Computed properties of MnFe2Al4 (R-3m)

This crystal was modelled from MnCo2Al4 (R-3m) by replacing Co by Fe.

Method
We optimised the atoms and lattice with plane-wave PBEsol in VASP, keeping the symmetry. For comparison we relaxed it with the machine-learned potential PET-OMat-S.

Computing times, on virtual CPUs of a shared Intel Xeon server
Method | k-points | One run
PBEsol (VASP) | 11×11×11 | not given
revTPSS (VASP) | 11×11×11 | not given
RPA@PBEsol (VASP) | n/a | not given
PET-OMat-S | n/a | under 1 s on 1 CPU
PBEsol+DMFT (w2dynamics) | 10×10×10 | 12 min on 8 CPUs
One run is the wall time to compute the 7-atom cell from scratch, at fixed geometry with those k-points, plus any analysis of its bands, orbitals and charges, which differs between methods. The RPA's time for a cell covers about twenty starts of its program, on the primitive cell and several k-meshes, which count as one run. DMFT's k-points and times are for primitive cells, which can have fewer atoms, and one run covers its bands and all the iterations of its loop.

The formation energy's elemental references include antiferromagnetic fcc Mn. The anisotropy is the energy with the spins across an axis, as a mean over such directions, less that with them along it. Here that axis is the crystal's main axis of symmetry. It is the spin-orbit part alone, with no dipolar or shape energy, for a perfectly ordered crystal at 0 K, from the magnetic force theorem on a finer k-mesh than the one listed (in the first method, 18×18×18). In tests on 17 metals, PBEsol gave the measured sign for 16, but came within a factor of two for only 10. Bulk MnFe2Al4 was computed with parallel spins. At its relaxed geometry under PBEsol, one antiparallel start ends about 20 meV per magnetic atom lower, so the moment, gap and stability given are not the ground state's.

Structure
The crystal is trigonal (R-3m). Its primitive cell in POSCAR format:
MnFe2Al4
1.0
2.0658 3.578 0
-2.0658 3.578 0
0 -2.3854 6.2363
Al Mn Fe
4 1 2
Direct
0.1343 0.1343 0.4028
0.8657 0.8657 0.5972
0.3976 0.3976 0.1929
0.6024 0.6024 0.8071
0 0 0
0.2672 0.2672 0.8016
0.7328 0.7328 0.1984

Properties
Property | PBEsol | PET-OMat-S
Formation energy (eV/atom) | −0.275 | −0.268
Spin moment per atom (μB) | 0.72 | n/a
Volume per atom (Å³) | 13.17 | 13.55
Magnetocrystalline anisotropy (positive for an easy axis), in meV/atom | 0.045 | n/a

It has no band gap in PBEsol, and the states at the Fermi level are mainly Fe d. Dynamical mean-field theory (PBEsol+DMFT in w2dynamics; U = 6.6 eV and J = 0.82 eV on Fe d; U = 6 eV and J = 0.76 eV on Mn d) describes the paramagnet at 600 K. Such results depend on U and J. The paramagnet is a bad metal, in which d electrons of Mn scatter too strongly to form quasiparticles, so it has no mass enhancement. It has unscreened d moments of up to 2.9 μB.

Stability
At 0 K, PET-OMat-S finds it unstable, with imaginary vibration in a supercell of 56 atoms (down to 61i cm⁻¹). The RPA's numerical error is about 5 meV per atom in a crystal with a clear gap and 15 in one without (40 in a magnetic metal), or at times three times that, so it doesn't resolve smaller differences. Its formation energies count from magnetic elements whose own energies can be 0.1 to 0.2 eV per atom off. In RPA@PBEsol (VASP), at the PBEsol geometry and so with some strain energy, this crystal's formation energy from the elements is −0.228 eV/atom.